Relaxed structures: Cs2TeBrF6

In Cs2TeBrF6, every Cs atom was replaced by K or Rb. Each began in the structure of Cs2TeBrF6, and the atoms and the lattice relaxed within its symmetry.

Cs2TeBrF6 (Fm-3m), unstable to distortion according to a learned potential, relaxed in PBEsol (ABINIT):
{"group": "Fm-3m", "cell": {"a": 9.952}, "sites": [["Br", "4b", 0, 0, 0.5], ["Cs", "8c", 0.25, 0.25, 0.25], ["F", "24e", 0, 0, 0.2065], ["Te", "4a", 0, 0, 0]]}

Cs2TeBrF6 (Fm-3m), unstable to distortion according to a learned potential, relaxed in optB88-vdW (CP2K):
{"group": "Fm-3m", "cell": {"a": 9.951}, "sites": [["Br", "4b", 0, 0, 0.5], ["Cs", "8c", 0.25, 0.25, 0.25], ["F", "24e", 0, 0, 0.2104], ["Te", "4a", 0, 0, 0]]}

K2TeBrF6 (Fm-3m), unstable to distortion according to a learned potential, relaxed in PBEsol (ABINIT):
{"group": "Fm-3m", "cell": {"a": 9.795}, "sites": [["Br", "4b", 0, 0, 0.5], ["F", "24e", 0, 0, 0.2097], ["K", "8c", 0.25, 0.25, 0.25], ["Te", "4a", 0, 0, 0]]}

K2TeBrF6 (Fm-3m), unstable to distortion according to a learned potential, relaxed in optB88-vdW (CP2K):
{"group": "Fm-3m", "cell": {"a": 9.782}, "sites": [["Br", "4b", 0, 0, 0.5], ["F", "24e", 0, 0, 0.2141], ["K", "8c", 0.25, 0.25, 0.25], ["Te", "4a", 0, 0, 0]]}

Rb2TeBrF6 (Fm-3m), unstable to distortion according to a learned potential, relaxed in PBEsol (ABINIT):
{"group": "Fm-3m", "cell": {"a": 9.846}, "sites": [["Br", "4b", 0, 0, 0.5], ["F", "24e", 0, 0, 0.2087], ["Rb", "8c", 0.25, 0.25, 0.25], ["Te", "4a", 0, 0, 0]]}

Rb2TeBrF6 (Fm-3m), unstable to distortion according to a learned potential, relaxed in optB88-vdW (CP2K):
{"group": "Fm-3m", "cell": {"a": 9.805}, "sites": [["Br", "4b", 0, 0, 0.5], ["F", "24e", 0, 0, 0.2139], ["Rb", "8c", 0.25, 0.25, 0.25], ["Te", "4a", 0, 0, 0]]}

Rb2TeBrF6 (Fm-3m), held on the lattice of Cs2TeBrF6, relaxed in r2SCAN (VASP):
{"group": "Fm-3m", "cell": {"a": 9.956}, "sites": [["Br", "4b", 0, 0, 0.5], ["F", "24e", 0, 0, 0.2014], ["Rb", "8c", 0.25, 0.25, 0.25], ["Te", "4a", 0, 0, 0]]}

Rb2TeBrF6 (Fm-3m), held on the lattice of Cs2TeBrF6, relaxed in PBEsol (ABINIT):
{"group": "Fm-3m", "cell": {"a": 9.955}, "sites": [["Br", "4b", 0, 0, 0.5], ["F", "24e", 0, 0, 0.2064], ["Rb", "8c", 0.25, 0.25, 0.25], ["Te", "4a", 0, 0, 0]]}

Rb2TeBrF6 (Fm-3m), held on the lattice of Cs2TeBrF6, relaxed in optB88-vdW (CP2K):
{"group": "Fm-3m", "cell": {"a": 9.951}, "sites": [["Br", "4b", 0, 0, 0.5], ["F", "24e", 0, 0, 0.2104], ["Rb", "8c", 0.25, 0.25, 0.25], ["Te", "4a", 0, 0, 0]]}
